Relaxed structures: NaNO3

In NaNO3, one N atom in 9 was replaced by Si or P. All runs used one cell of 45 atoms, in which the atoms and the lattice relaxed.

Si substituting for N in NaNO3 (R32), 1 in 9, spin-polarized, relaxed in PBE (Quantum ESPRESSO):
{"group": "P312", "cell": {"a": 8.964, "c": 8.992}, "sites": [["N", "1d", "1/3", "2/3", 0.5], ["N", "1f", "2/3", "1/3", 0.5], ["N", "6l", 0.3321, 0.0006, 0.8351], ["Na", "1a", 0, 0, 0], ["Na", "1c", "1/3", "2/3", 0], ["Na", "1e", "2/3", "1/3", 0], ["Na", "6l", 0.0061, 0.3403, 0.3314], ["O", "3k", 0.1015, 0.203, 0.5], ["O", "3k", 0.1709, 0.5855, 0.5], ["O", "3k", 0.5039, 0.2519, 0.5], ["O", "6l", 0.0797, 0.2492, 0.8382], ["O", "6l", 0.0823, 0.4946, 0.834], ["O", "6l", 0.415, 0.1635, 0.833], ["Si", "1b", 0, 0, 0.5]]}

P substituting for N in NaNO3 (R32), 1 in 9, relaxed in PBE (Quantum ESPRESSO):
{"group": "P312", "cell": {"a": 8.954, "c": 8.941}, "sites": [["N", "1d", "1/3", "2/3", 0.5], ["N", "1f", "2/3", "1/3", 0.5], ["N", "6l", 0.3307, 0.0002, 0.834], ["Na", "1a", 0, 0, 0], ["Na", "1c", "1/3", "2/3", 0], ["Na", "1e", "2/3", "1/3", 0], ["Na", "6l", 0.0038, 0.343, 0.3325], ["O", "3k", 0.0963, 0.1926, 0.5], ["O", "3k", 0.1703, 0.5852, 0.5], ["O", "3k", 0.5035, 0.2517, 0.5], ["O", "6l", 0.0805, 0.2482, 0.8344], ["O", "6l", 0.0825, 0.4937, 0.8346], ["O", "6l", 0.4135, 0.1633, 0.8331], ["P", "1b", 0, 0, 0.5]]}
